Relaxed structures: BaSr2Pd

In BaSr2Pd, one Sr atom in 12 was replaced by Na, Ca or Hf. All runs used one cell of 24 atoms, in which the atoms and the lattice relaxed.

BaSr2Pd (Cmcm), relaxed in HSE06:
{"group": "Cmcm", "cell": {"a": 4.369, "b": 14.465, "c": 10.84}, "sites": [["Ba", "4c", 0, 0.089, 0.25], ["Pd", "4c", 0, 0.2513, 0.75], ["Sr", "8f", 0, 0.3503, 0.0741]]}

Na substituting for Sr in BaSr2Pd (Cmcm), 1 in 12, relaxed in r2SCAN:
24
Lattice="6.5253 7.1754 -0.0101 -6.5253 7.1754 -0.0101 0 -0.0149 10.5811" pbc="T T T"
Na -4.35 5.026 0.839
Sr -0.016 5.025 0.808
Sr 4.366 5.025 0.808
Ba 0.026 1.195 2.606
Pd 2.175 3.509 2.592
Ba -2.201 8.37 2.595
Ba 2.175 8.451 2.6
Pd -2.093 3.467 2.783
Pd -0.082 10.643 2.773
Sr -4.35 4.971 4.419
Sr 0.024 4.995 4.55
Sr 4.327 4.995 4.55
Sr -0.04 9.302 5.986
Sr 4.39 9.302 5.986
Sr -4.35 9.305 6.073
Pd 2.175 10.738 7.591
Pd -2.168 10.838 7.95
Pd -0.007 3.662 7.96
Ba -2.229 5.914 7.976
Ba 2.175 5.97 7.972
Ba 0.054 13.089 7.966
Sr -4.35 9.371 9.802
Sr 0.063 9.434 9.773
Sr 4.287 9.434 9.773

Na substituting for Sr in BaSr2Pd (Cmcm), 1 in 12, relaxed in PBEsol:
24
Lattice="6.4426 6.9474 -0.0112 -6.4426 6.9474 -0.0112 0 -0.0165 10.2926" pbc="T T T"
Sr 0.006 4.871 0.749
Sr 4.289 4.871 0.749
Na -4.295 4.889 0.77
Ba 0.024 1.104 2.533
Pd 2.148 3.376 2.55
Ba -2.172 8.052 2.522
Ba 2.148 8.123 2.55
Pd -0.079 10.288 2.645
Pd -2.068 3.341 2.657
Sr -4.295 4.813 4.316
Sr 0.014 4.844 4.437
Sr 4.281 4.844 4.437
Sr -0.044 8.998 5.823
Sr 4.339 8.998 5.823
Sr -4.295 9.011 5.87
Pd 2.148 10.418 7.423
Pd -0.005 3.56 7.748
Ba 2.148 5.827 7.739
Pd -2.142 10.508 7.737
Ba 0.05 12.721 7.744
Ba -2.197 5.773 7.755
Sr -4.295 9.048 9.547
Sr 0.069 9.132 9.559
Sr 4.226 9.132 9.559

Na substituting for Sr in BaSr2Pd (Cmcm), 1 in 12, relaxed in HSE06:
24
Lattice="6.575 7.1599 -0.0054 -6.575 7.1599 -0.0054 0 -0.0077 10.7491" pbc="T T T"
Sr -0.01 5.022 0.816
Sr 4.393 5.022 0.816
Na -4.383 5.023 0.862
Pd 2.192 3.529 2.621
Ba -2.215 8.359 2.648
Ba 2.192 8.438 2.65
Ba 0.023 1.199 2.653
Pd -2.109 3.486 2.843
Pd -0.083 10.646 2.837
Sr -4.383 4.979 4.513
Sr 0.025 5.003 4.613
Sr 4.358 5.003 4.613
Sr -0.04 9.283 6.087
Sr 4.424 9.283 6.087
Sr -4.383 9.28 6.18
Pd 2.192 10.704 7.726
Pd -0.007 3.629 8.093
Ba -2.238 5.907 8.102
Ba 2.192 5.954 8.091
Pd -2.185 10.789 8.087
Ba 0.046 13.067 8.096
Sr 0.065 9.401 9.929
Sr 4.318 9.401 9.929
Sr -4.383 9.341 9.966

Ca substituting for Sr in BaSr2Pd (Cmcm), 1 in 12, relaxed in r2SCAN (doubtful: the cells may differ in a second way, such as a distortion that only some of them made, so their differences needn't come from the stated change):
24
Lattice="6.3971 7.189 -0.236 -6.3971 7.189 -0.236 0 -0.3487 11.04" pbc="T T T"
Ca -4.265 4.979 0.538
Sr -0.012 5.067 0.536
Sr 4.277 5.067 0.536
Pd 0.041 10.797 2.01
Pd -2.173 3.608 2.246
Pd 2.132 3.547 2.298
Ba -2.133 8.436 2.453
Ba 2.132 8.468 2.488
Ba 0.001 1.247 2.688
Sr -4.265 4.949 4.289
Sr -0.005 4.913 4.347
Sr 4.27 4.913 4.347
Sr -4.265 9.102 6.208
Sr 0.007 9.114 6.239
Sr 4.258 9.114 6.239
Ba 0.016 12.767 7.889
Ba -2.148 5.578 8.124
Ba 2.132 5.564 8.091
Pd -2.133 10.453 8.265
Pd 2.132 10.495 8.361
Pd 0.001 3.264 8.501
Sr -4.265 8.946 10.032
Sr 0.017 8.983 10.047
Sr 4.247 8.983 10.047

Ca substituting for Sr in BaSr2Pd (Cmcm), 1 in 12, relaxed in PBEsol:
24
Lattice="6.4153 6.9609 -0.0339 -6.4153 6.9609 -0.0339 0 -0.0503 10.3421" pbc="T T T"
Ca -4.277 4.8 0.714
Sr -0.006 4.878 0.705
Sr 4.283 4.878 0.705
Pd 0.032 10.396 2.436
Pd -2.171 3.435 2.47
Ba -2.141 8.1 2.521
Ba 2.138 8.127 2.544
Ba 0.003 1.139 2.555
Pd 2.138 3.387 2.556
Sr -4.277 4.866 4.36
Sr -0.009 4.85 4.406
Sr 4.286 4.85 4.406
Sr -4.277 9.017 5.862
Sr 0.004 9.015 5.89
Sr 4.273 9.015 5.89
Ba 2.138 5.755 7.738
Pd -2.137 10.47 7.727
Ba 0.019 12.716 7.736
Pd -0.002 3.509 7.761
Ba -2.157 5.755 7.769
Pd 2.138 10.475 7.785
Sr -4.277 8.987 9.572
Sr 0.016 9.02 9.592
Sr 4.261 9.02 9.592

Ca substituting for Sr in BaSr2Pd (Cmcm), 1 in 12, relaxed in HSE06 (doubtful: the cells may differ in a second way, such as a distortion that only some of them made, so their differences needn't come from the stated change):
24
Lattice="6.5023 7.1884 -0.1614 -6.5023 7.1884 -0.1614 0 -0.2364 10.9708" pbc="T T T"
Ca -4.335 4.97 0.606
Sr -0.008 5.055 0.615
Sr 4.343 5.055 0.615
Pd 0.036 10.791 2.199
Pd 2.167 3.546 2.436
Pd -2.204 3.603 2.36
Ba -2.17 8.416 2.519
Ba 2.167 8.447 2.547
Ba 0.002 1.228 2.68
Sr -0.008 4.946 4.447
Sr 4.343 4.946 4.447
Sr -4.335 4.974 4.381
Sr -4.335 9.184 6.19
Sr 0.006 9.19 6.225
Sr 4.328 9.19 6.225
Ba 0.018 12.895 7.98
Ba -2.185 5.707 8.142
Ba 2.167 5.701 8.11
Pd -2.167 10.572 8.216
Pd 2.167 10.595 8.317
Pd 0 3.384 8.377
Sr -4.335 9.076 10.034
Sr 0.015 9.108 10.055
Sr 4.32 9.108 10.055

Hf substituting for Sr in BaSr2Pd (Cmcm), 1 in 12, relaxed in r2SCAN:
24
Lattice="6.4175 7.0746 -0.3783 -6.4175 7.0746 -0.3783 0 -0.567 11.0877" pbc="T T T"
Hf -4.278 4.895 0.389
Sr 0.101 4.963 0.38
Sr 4.177 4.963 0.38
Pd 0.24 11.149 1.547
Pd -2.379 4.075 1.926
Pd 2.139 3.255 2.189
Ba -2.193 7.916 2.169
Ba 2.139 8.52 2.309
Ba 0.054 0.842 2.547
Sr -0.006 4.654 4.177
Sr 4.284 4.654 4.177
Sr -4.278 4.915 4.27
Sr -4.278 8.778 6.026
Sr -0.017 8.765 6.147
Sr 4.295 8.765 6.147
Ba -0.012 12.387 7.8
Ba 2.139 5.247 7.991
Ba -2.127 5.312 8.179
Pd -2.163 9.984 8.166
Pd 0.024 2.909 8.544
Pd 2.139 10.306 8.629
Sr -4.278 8.432 9.905
Sr 0.038 8.65 9.991
Sr 4.241 8.65 9.991

Hf substituting for Sr in BaSr2Pd (Cmcm), 1 in 12, relaxed in PBEsol:
24
Lattice="6.3723 6.833 -0.2439 -6.3723 6.833 -0.2439 0 -0.3625 10.6091" pbc="T T T"
Hf -4.248 4.709 0.473
Sr 0.088 4.782 0.475
Sr 4.16 4.782 0.475
Pd 0.224 10.621 1.736
Pd -2.348 3.788 1.98
Ba -2.158 7.689 2.231
Pd 2.124 3.151 2.362
Ba 2.124 8.117 2.357
Ba 0.034 0.856 2.475
Sr -0.011 4.604 4.213
Sr 4.259 4.604 4.213
Sr -4.248 4.766 4.205
Sr -4.248 8.614 5.788
Sr 0.009 8.616 5.959
Sr 4.239 8.616 5.959
Ba 2.124 5.3 7.739
Ba -0.008 12.206 7.659
Pd -2.145 9.872 7.845
Ba -2.116 5.373 7.902
Pd 0.02 3.039 8.089
Pd 2.124 10.146 8.34
Sr -4.248 8.345 9.608
Sr 0.032 8.522 9.686
Sr 4.217 8.522 9.686

Hf substituting for Sr in BaSr2Pd (Cmcm), 1 in 12, relaxed in HSE06:
24
Lattice="6.5104 7.0884 -0.3437 -6.5104 7.0884 -0.3437 0 -0.5132 11.0983" pbc="T T T"
Hf -4.34 4.893 0.417
Sr 0.11 4.967 0.419
Sr 4.23 4.967 0.419
Pd 0.256 11.187 1.611
Pd -2.426 4.099 1.955
Ba -2.24 7.908 2.205
Pd 2.17 3.268 2.268
Ba 2.17 8.523 2.332
Ba 0.069 0.819 2.549
Sr -0.007 4.685 4.247
Sr 4.348 4.685 4.247
Sr -4.34 4.923 4.322
Sr -4.34 8.828 6.036
Sr -0.022 8.816 6.168
Sr 4.362 8.816 6.168
Ba -0.007 12.473 7.891
Ba 2.17 5.322 8.028
Ba -2.163 5.385 8.235
Pd -2.192 10.061 8.181
Pd 0.022 2.973 8.524
Pd 2.17 10.38 8.685
Sr -4.34 8.526 9.952
Sr 0.037 8.729 10.037
Sr 4.303 8.729 10.037
